Relaxed structures: AuCl

In AuCl, a fraction x of the Cl atoms was replaced by Br. Every composition used one cell of 8 atoms with 4 of these sites, and the atoms and the lattice relaxed.

AuCl (I41/amd), relaxed in PBEsol (our DFT code):
{"group": "I4_1/amd", "origin": 2, "cell": {"a": 6.851, "c": 8.429}, "sites": [["Au", "8d", 0, 0, 0.5], ["Cl", "8e", 0, 0.25, 0.0698]]}

AuCl (I41/amd), relaxed in PBE (VASP):
{"group": "I4_1/amd", "origin": 2, "cell": {"a": 7.185, "c": 8.772}, "sites": [["Au", "8d", 0, 0, 0.5], ["Cl", "8e", 0, 0.25, 0.0835]]}

AuCl (I41/amd), relaxed in r2SCAN (our DFT code):
{"group": "I4_1/amd", "origin": 2, "cell": {"a": 6.924, "c": 8.632}, "sites": [["Au", "8d", 0, 0, 0.5], ["Cl", "8e", 0, 0.25, 0.073]]}

Au4BrCl3 (Imm2), relaxed in PBEsol (our DFT code):
{"group": "Imm2", "cell": {"a": 6.858, "b": 6.939, "c": 8.557}, "sites": [["Au", "4c", 0.2439, 0.5, 0.3786], ["Au", "4d", 0, 0.2502, 0.1235], ["Br", "2a", 0, 0, 0.687], ["Cl", "2a", 0, 0, 0.2978], ["Cl", "2b", 0, 0.5, 0.5624], ["Cl", "2b", 0, 0.5, 0.9487]]}

Au4BrCl3 (Imm2), relaxed in PBE (VASP):
{"group": "Imm2", "cell": {"a": 7.234, "b": 7.274, "c": 8.904}, "sites": [["Au", "4c", 0.2499, 0.5, 0.3756], ["Au", "4d", 0, 0.2553, 0.1222], ["Br", "2a", 0, 0, 0.2985], ["Cl", "2a", 0, 0, 0.7135], ["Cl", "2b", 0, 0.5, 0.5381], ["Cl", "2b", 0, 0.5, 0.9545]]}

Au2BrCl (I41md), relaxed in PBEsol (our DFT code):
{"group": "I4_1md", "cell": {"a": 6.944, "c": 8.692}, "sites": [["Au", "8b", 0, 0.2444, 0.1271], ["Br", "4a", 0, 0, 0.6908], ["Cl", "4a", 0, 0, 0.3049]]}

Au2BrCl (I41md), relaxed in PBE (VASP):
{"group": "I4_1md", "cell": {"a": 7.318, "c": 9.035}, "sites": [["Au", "8b", 0, 0.2449, 0.1273], ["Br", "4a", 0, 0, 0.7047], ["Cl", "4a", 0, 0, 0.2908]]}

Au2BrCl (I41md), relaxed in r2SCAN (our DFT code):
{"group": "I4_1md", "cell": {"a": 7.039, "c": 8.901}, "sites": [["Au", "8b", 0, 0.2448, 0.1271], ["Br", "4a", 0, 0, 0.695], ["Cl", "4a", 0, 0, 0.3008]]}

Au4Br3Cl (Imm2), relaxed in PBEsol (our DFT code):
{"group": "Imm2", "cell": {"a": 6.955, "b": 7.045, "c": 8.828}, "sites": [["Au", "4c", 0.2498, 0, 0.877], ["Au", "4d", 0, 0.2552, 0.1208], ["Br", "2a", 0, 0, 0.3013], ["Br", "2a", 0, 0, 0.6883], ["Br", "2b", 0, 0.5, 0.5655], ["Cl", "2b", 0, 0.5, 0.9493]]}

Au4Br3Cl (Imm2), relaxed in PBE (VASP):
{"group": "Imm2", "cell": {"a": 7.369, "b": 7.412, "c": 9.191}, "sites": [["Au", "4c", 0.2449, 0.5, 0.3782], ["Au", "4d", 0, 0.2501, 0.124], ["Br", "2a", 0, 0, 0.2964], ["Br", "2a", 0, 0, 0.7104], ["Br", "2b", 0, 0.5, 0.9515], ["Cl", "2b", 0, 0.5, 0.5373]]}

AuBr (I41/amd), relaxed in PBEsol (our DFT code):
{"group": "I4_1/amd", "origin": 2, "cell": {"a": 7.052, "c": 8.971}, "sites": [["Au", "8d", 0, 0, 0.5], ["Br", "8e", 0, 0.25, 0.0673]]}

AuBr (I41/amd), relaxed in PBE (VASP):
{"group": "I4_1/amd", "origin": 2, "cell": {"a": 7.456, "c": 9.343}, "sites": [["Au", "8d", 0, 0, 0.5], ["Br", "8e", 0, 0.25, 0.0817]]}
